Relaxed structures: Nb3Au

In Nb3Au, one Au atom in 8 was replaced by Ga or In. All runs used one cell of 32 atoms, in which the atoms and the lattice relaxed.

Nb3Au (Pm-3n), relaxed in SG4 (VASP):
{"group": "Pm-3n", "cell": {"a": 5.171}, "sites": [["Au", "2a", 0, 0, 0], ["Nb", "6d", 0, 0.25, 0.5]]}

Ga substituting for Au in Nb3Au (Pm-3n), 1 in 8, relaxed in r2SCAN (our DFT code):
{"group": "Im-3", "cell": {"a": 10.423}, "sites": [["Au", "6b", 0, 0, 0.5], ["Au", "8c", 0.25, 0.25, 0.25], ["Ga", "2a", 0, 0, 0], ["Nb", "24g", 0, 0.1268, 0.2428], ["Nb", "24g", 0, 0.3762, 0.253]]}

Ga substituting for Au in Nb3Au (Pm-3n), 1 in 8, relaxed in PBEsol (our DFT code):
{"group": "Im-3", "cell": {"a": 10.337}, "sites": [["Au", "6b", 0, 0, 0.5], ["Au", "8c", 0.25, 0.25, 0.25], ["Ga", "2a", 0, 0, 0], ["Nb", "24g", 0, 0.1264, 0.244], ["Nb", "24g", 0, 0.3759, 0.2526]]}

Ga substituting for Au in Nb3Au (Pm-3n), 1 in 8, relaxed in SG4 (VASP):
{"group": "Im-3", "cell": {"a": 10.329}, "sites": [["Au", "6b", 0, 0, 0.5], ["Au", "8c", 0.25, 0.25, 0.25], ["Ga", "2a", 0, 0, 0], ["Nb", "24g", 0, 0.1264, 0.2442], ["Nb", "24g", 0, 0.3759, 0.2524]]}

Ga substituting for Au in Nb3Au (Pm-3n), 1 in 8, relaxed in HSE06 (our DFT code):
{"group": "Im-3", "cell": {"a": 10.395}, "sites": [["Au", "6b", 0, 0, 0.5], ["Au", "8c", 0.25, 0.25, 0.25], ["Ga", "2a", 0, 0, 0], ["Nb", "24g", 0, 0.128, 0.2409], ["Nb", "24g", 0, 0.3771, 0.2544]]}

In substituting for Au in Nb3Au (Pm-3n), 1 in 8, relaxed in r2SCAN (our DFT code):
{"group": "Im-3", "cell": {"a": 10.456}, "sites": [["Au", "6b", 0, 0, 0.5], ["Au", "8c", 0.25, 0.25, 0.25], ["In", "2a", 0, 0, 0], ["Nb", "24g", 0, 0.1286, 0.249], ["Nb", "24g", 0, 0.3765, 0.2519]]}

In substituting for Au in Nb3Au (Pm-3n), 1 in 8, relaxed in PBEsol (our DFT code):
{"group": "Im-3", "cell": {"a": 10.37}, "sites": [["Au", "6b", 0, 0, 0.5], ["Au", "8c", 0.25, 0.25, 0.25], ["In", "2a", 0, 0, 0], ["Nb", "24g", 0, 0.128, 0.25], ["Nb", "24g", 0, 0.3761, 0.2514]]}

In substituting for Au in Nb3Au (Pm-3n), 1 in 8, relaxed in SG4 (VASP):
{"group": "Im-3", "cell": {"a": 10.362}, "sites": [["Au", "6b", 0, 0, 0.5], ["Au", "8c", 0.25, 0.25, 0.25], ["In", "2a", 0, 0, 0], ["Nb", "24g", 0, 0.128, 0.2502], ["Nb", "24g", 0, 0.3761, 0.2513]]}

In substituting for Au in Nb3Au (Pm-3n), 1 in 8, relaxed in HSE06 (our DFT code):
{"group": "Im-3", "cell": {"a": 10.427}, "sites": [["Au", "6b", 0, 0, 0.5], ["Au", "8c", 0.25, 0.25, 0.25], ["In", "2a", 0, 0, 0], ["Nb", "24g", 0, 0.1299, 0.2465], ["Nb", "24g", 0, 0.3777, 0.2538]]}
